Relaxed structures: In3AlP4

In In3AlP4, one Al atom in 4 was replaced by Fe or Zn. All runs used one cell of 32 atoms, in which the atoms and the lattice relaxed.

Fe substituting for Al in In3AlP4 (R3m), 1 in 4, spin-polarized, relaxed in PBEsol (GPAW):
{"group": "R3m", "cell": {"a": 8.152, "c": 39.848}, "sites": [["Al", "9b", 0.0018, 0.5009, 0.2504], ["Fe", "3a", 0, 0, 0.2517], ["In", "3a", 0, 0, 0.5021], ["In", "3a", 0, 0, 0.7502], ["In", "3a", 0, 0, 0.9972], ["In", "9b", 0.0003, 0.5001, 0.9968], ["In", "9b", 0.1668, 0.3336, 0.083], ["In", "9b", 0.1679, 0.3357, 0.8359], ["P", "3a", 0, 0, 0.1942], ["P", "3a", 0, 0, 0.4387], ["P", "3a", 0, 0, 0.6864], ["P", "3a", 0, 0, 0.9334], ["P", "9b", 0.0004, 0.5002, 0.1912], ["P", "9b", 0.0051, 0.5026, 0.9328], ["P", "9b", 0.1668, 0.3335, 0.0196], ["P", "9b", 0.1672, 0.3344, 0.7723]]}

Zn substituting for Al in In3AlP4 (R3m), 1 in 4, relaxed in PBEsol (GPAW):
{"group": "R3m", "cell": {"a": 8.133, "c": 40.098}, "sites": [["Al", "9b", 0.1689, 0.3377, 0.0825], ["In", "3a", 0, 0, 0.0032], ["In", "3a", 0, 0, 0.2502], ["In", "3a", 0, 0, 0.4974], ["In", "9b", 0.0002, 0.5001, 0.2506], ["In", "9b", 0.0018, 0.5009, 0.0037], ["In", "9b", 0.0037, 0.5019, 0.4977], ["P", "3a", 0, 0, 0.0665], ["P", "3a", 0, 0, 0.3129], ["P", "3a", 0, 0, 0.5608], ["P", "3a", 0, 0, 0.8077], ["P", "9b", 0.0001, 0.5001, 0.5609], ["P", "9b", 0.001, 0.5005, 0.3136], ["P", "9b", 0.0011, 0.5005, 0.8085], ["P", "9b", 0.1673, 0.3346, 0.3999], ["Zn", "3a", 0, 0, 0.7491]]}
